Relaxed structures: Pt2CuAl

In Pt2CuAl, one Al atom in 8 was replaced by Fe, As or Ag. All runs used one cell of 32 atoms, in which the atoms and the lattice relaxed.

Fe substituting for Al in Pt2CuAl (P4/mmm), 1 in 8, spin-polarized, relaxed in r2SCAN:
{"group": "I4/mmm", "cell": {"a": 7.938, "c": 13.968}, "sites": [["Al", "2a", 0, 0, 0], ["Al", "4c", 0, 0.5, 0], ["Al", "4d", 0, 0.5, 0.25], ["Al", "4e", 0, 0, 0.2501], ["Cu", "8f", 0.25, 0.25, 0.25], ["Cu", "8h", 0.2476, 0.2476, 0.5], ["Fe", "2b", 0, 0, 0.5], ["Pt", "16n", 0, 0.2494, 0.1244], ["Pt", "16n", 0, 0.2505, 0.3741]]}

Fe substituting for Al in Pt2CuAl (P4/mmm), 1 in 8, spin-polarized, relaxed in PBEsol:
{"group": "I4/mmm", "cell": {"a": 7.878, "c": 14.017}, "sites": [["Al", "2a", 0, 0, 0], ["Al", "4c", 0, 0.5, 0], ["Al", "4d", 0, 0.5, 0.25], ["Al", "4e", 0, 0, 0.2499], ["Cu", "8f", 0.25, 0.25, 0.25], ["Cu", "8h", 0.2468, 0.2468, 0.5], ["Fe", "2b", 0, 0, 0.5], ["Pt", "16n", 0, 0.2496, 0.1243], ["Pt", "16n", 0, 0.2499, 0.3743]]}

Fe substituting for Al in Pt2CuAl (P4/mmm), 1 in 8, spin-polarized, relaxed in r2SCAN+rVV10:
{"group": "I4/mmm", "cell": {"a": 7.911, "c": 13.922}, "sites": [["Al", "2b", 0, 0, 0.5], ["Al", "4c", 0, 0.5, 0], ["Al", "4d", 0, 0.5, 0.25], ["Al", "4e", 0, 0, 0.2499], ["Cu", "8f", 0.25, 0.25, 0.25], ["Cu", "8h", 0.2476, 0.2476, 0], ["Fe", "2a", 0, 0, 0], ["Pt", "16n", 0, 0.2495, 0.3756], ["Pt", "16n", 0, 0.2504, 0.1259]]}

As substituting for Al in Pt2CuAl (P4/mmm), 1 in 8, relaxed in r2SCAN:
{"group": "I4/mmm", "cell": {"a": 7.92, "c": 14.148}, "sites": [["Al", "2a", 0, 0, 0], ["Al", "4c", 0, 0.5, 0], ["Al", "4d", 0, 0.5, 0.25], ["Al", "4e", 0, 0, 0.248], ["As", "2b", 0, 0, 0.5], ["Cu", "8f", 0.25, 0.25, 0.25], ["Cu", "8h", 0.2476, 0.2476, 0], ["Pt", "16n", 0, 0.2496, 0.1243], ["Pt", "16n", 0, 0.2519, 0.3727]]}

As substituting for Al in Pt2CuAl (P4/mmm), 1 in 8, relaxed in PBEsol:
{"group": "I4/mmm", "cell": {"a": 7.872, "c": 14.16}, "sites": [["Al", "2b", 0, 0, 0.5], ["Al", "4c", 0, 0.5, 0], ["Al", "4d", 0, 0.5, 0.25], ["Al", "4e", 0, 0, 0.2515], ["As", "2a", 0, 0, 0], ["Cu", "8f", 0.25, 0.25, 0.25], ["Cu", "8h", 0.2473, 0.2473, 0.5], ["Pt", "16n", 0, 0.2498, 0.3753], ["Pt", "16n", 0, 0.2516, 0.1266]]}

As substituting for Al in Pt2CuAl (P4/mmm), 1 in 8, relaxed in r2SCAN+rVV10:
{"group": "I4/mmm", "cell": {"a": 7.892, "c": 14.105}, "sites": [["Al", "2b", 0, 0, 0.5], ["Al", "4c", 0, 0.5, 0], ["Al", "4d", 0, 0.5, 0.25], ["Al", "4e", 0, 0, 0.2519], ["As", "2a", 0, 0, 0], ["Cu", "8f", 0.25, 0.25, 0.25], ["Cu", "8h", 0.2476, 0.2476, 0.5], ["Pt", "16n", 0, 0.2497, 0.3756], ["Pt", "16n", 0, 0.2518, 0.127]]}

Ag substituting for Al in Pt2CuAl (P4/mmm), 1 in 8, relaxed in r2SCAN:
{"group": "I4/mmm", "cell": {"a": 7.958, "c": 14.039}, "sites": [["Ag", "2a", 0, 0, 0], ["Al", "2b", 0, 0, 0.5], ["Al", "4c", 0, 0.5, 0], ["Al", "4d", 0, 0.5, 0.25], ["Al", "4e", 0, 0, 0.2494], ["Cu", "8f", 0.25, 0.25, 0.25], ["Cu", "8h", 0.2458, 0.2458, 0], ["Pt", "16n", 0, 0.2474, 0.377], ["Pt", "16n", 0, 0.2565, 0.1311]]}

Ag substituting for Al in Pt2CuAl (P4/mmm), 1 in 8, relaxed in PBEsol:
{"group": "I4/mmm", "cell": {"a": 7.896, "c": 14.096}, "sites": [["Ag", "2a", 0, 0, 0], ["Al", "2b", 0, 0, 0.5], ["Al", "4c", 0, 0.5, 0], ["Al", "4d", 0, 0.5, 0.25], ["Al", "4e", 0, 0, 0.2496], ["Cu", "8f", 0.25, 0.25, 0.25], ["Cu", "8h", 0.2461, 0.2461, 0], ["Pt", "16n", 0, 0.2478, 0.3769], ["Pt", "16n", 0, 0.2556, 0.1304]]}

Ag substituting for Al in Pt2CuAl (P4/mmm), 1 in 8, relaxed in r2SCAN+rVV10:
{"group": "I4/mmm", "cell": {"a": 7.929, "c": 13.996}, "sites": [["Ag", "2b", 0, 0, 0.5], ["Al", "2a", 0, 0, 0], ["Al", "4c", 0, 0.5, 0], ["Al", "4d", 0, 0.5, 0.25], ["Al", "4e", 0, 0, 0.2505], ["Cu", "8f", 0.25, 0.25, 0.25], ["Cu", "8h", 0.2458, 0.2458, 0.5], ["Pt", "16n", 0, 0.2476, 0.123], ["Pt", "16n", 0, 0.2562, 0.3691]]}

Ag substituting for Al in Pt2CuAl (P4/mmm), 1 in 8, relaxed in HSE06:
{"group": "I4/mmm", "cell": {"a": 7.992, "c": 13.948}, "sites": [["Ag", "2a", 0, 0, 0], ["Al", "2b", 0, 0, 0.5], ["Al", "4c", 0, 0.5, 0], ["Al", "4d", 0, 0.5, 0.25], ["Al", "4e", 0, 0, 0.249], ["Cu", "8f", 0.25, 0.25, 0.25], ["Cu", "8h", 0.2453, 0.2453, 0], ["Pt", "16n", 0, 0.2472, 0.3772], ["Pt", "16n", 0, 0.2573, 0.1313]]}
